Relaxed structures: BiSb3S2Te4

A uniaxial stress strained BiSb3S2Te4 along [100]. Positive strain is tensile. Indices refer to the conventional cell of the ordered crystal (Cm). The atoms and the rest of the lattice relaxed, so that the only stress is the imposed one.

BiSb3S2Te4 (Cm), relaxed in PBE+D3(BJ) (VASP):
{"group": "Cm", "cell": {"a": 19.521, "b": 4.173, "c": 7.219, "beta": 97.67}, "sites": [["Bi", "2a", 0.1004, 0.5, 0.2158], ["S", "2a", 0.3296, 0.5, 0.5994], ["S", "2a", 0.4949, 0, 0.503], ["Sb", "2a", 0.0873, 0, 0.6834], ["Sb", "2a", 0.3998, 0, 0.7773], ["Sb", "2a", 0.4041, 0.5, 0.322], ["Te", "2a", 0.179, 0.5, 0.8797], ["Te", "2a", 0.1943, 0, 0.4184], ["Te", "2a", 0.3166, 0, 0.1067], ["Te", "2a", 0.4942, 0.5, 0.9944]]}

BiSb3S2Te4 (Cm), -0.8% uniaxial strain along [100], relaxed in PBE+D3(BJ) (VASP):
{"group": "Cm", "cell": {"a": 19.368, "b": 4.18, "c": 7.24, "beta": 97.63}, "sites": [["Bi", "2a", 0.1005, 0.5, 0.2154], ["S", "2a", 0.3289, 0.5, 0.5994], ["S", "2a", 0.4951, 0, 0.5032], ["Sb", "2a", 0.0878, 0, 0.6837], ["Sb", "2a", 0.3994, 0, 0.7769], ["Sb", "2a", 0.404, 0.5, 0.3225], ["Te", "2a", 0.1797, 0.5, 0.8796], ["Te", "2a", 0.1946, 0, 0.418], ["Te", "2a", 0.3162, 0, 0.1073], ["Te", "2a", 0.4939, 0.5, 0.994]]}

BiSb3S2Te4 (Cm), +0.8% uniaxial strain along [100], relaxed in PBE+D3(BJ) (VASP):
{"group": "Cm", "cell": {"a": 19.681, "b": 4.166, "c": 7.2, "beta": 97.72}, "sites": [["Bi", "2a", 0.1003, 0.5, 0.2162], ["S", "2a", 0.3303, 0.5, 0.5993], ["S", "2a", 0.4946, 0, 0.5028], ["Sb", "2a", 0.0869, 0, 0.6832], ["Sb", "2a", 0.4002, 0, 0.7776], ["Sb", "2a", 0.4042, 0.5, 0.3215], ["Te", "2a", 0.1781, 0.5, 0.8799], ["Te", "2a", 0.1938, 0, 0.4187], ["Te", "2a", 0.317, 0, 0.1062], ["Te", "2a", 0.4945, 0.5, 0.9946]]}

BiSb3S2Te4 (Cm), +1.6% uniaxial strain along [100], relaxed in PBE+D3(BJ) (VASP):
{"group": "Cm", "cell": {"a": 19.837, "b": 4.161, "c": 7.185, "beta": 97.78}, "sites": [["Bi", "2a", 0.1002, 0.5, 0.2166], ["S", "2a", 0.3311, 0.5, 0.5989], ["S", "2a", 0.4945, 0, 0.5031], ["Sb", "2a", 0.0864, 0, 0.683], ["Sb", "2a", 0.4007, 0, 0.7777], ["Sb", "2a", 0.4043, 0.5, 0.3209], ["Te", "2a", 0.1772, 0.5, 0.88], ["Te", "2a", 0.1933, 0, 0.4192], ["Te", "2a", 0.3176, 0, 0.1056], ["Te", "2a", 0.4947, 0.5, 0.9948]]}

BiSb3S2Te4 (Cm), +1.6% uniaxial strain along [100], other dimensions held, relaxed in PBE+D3(BJ) (VASP):
{"group": "Cm", "cell": {"a": 19.837, "b": 4.173, "c": 7.22, "beta": 97.8}, "sites": [["Bi", "2a", 0.0999, 0.5, 0.2163], ["S", "2a", 0.3316, 0.5, 0.5984], ["S", "2a", 0.4946, 0, 0.5038], ["Sb", "2a", 0.0863, 0, 0.6836], ["Sb", "2a", 0.401, 0, 0.7771], ["Sb", "2a", 0.4044, 0.5, 0.3209], ["Te", "2a", 0.1769, 0.5, 0.8806], ["Te", "2a", 0.1926, 0, 0.4189], ["Te", "2a", 0.318, 0, 0.1059], ["Te", "2a", 0.4946, 0.5, 0.9945]]}
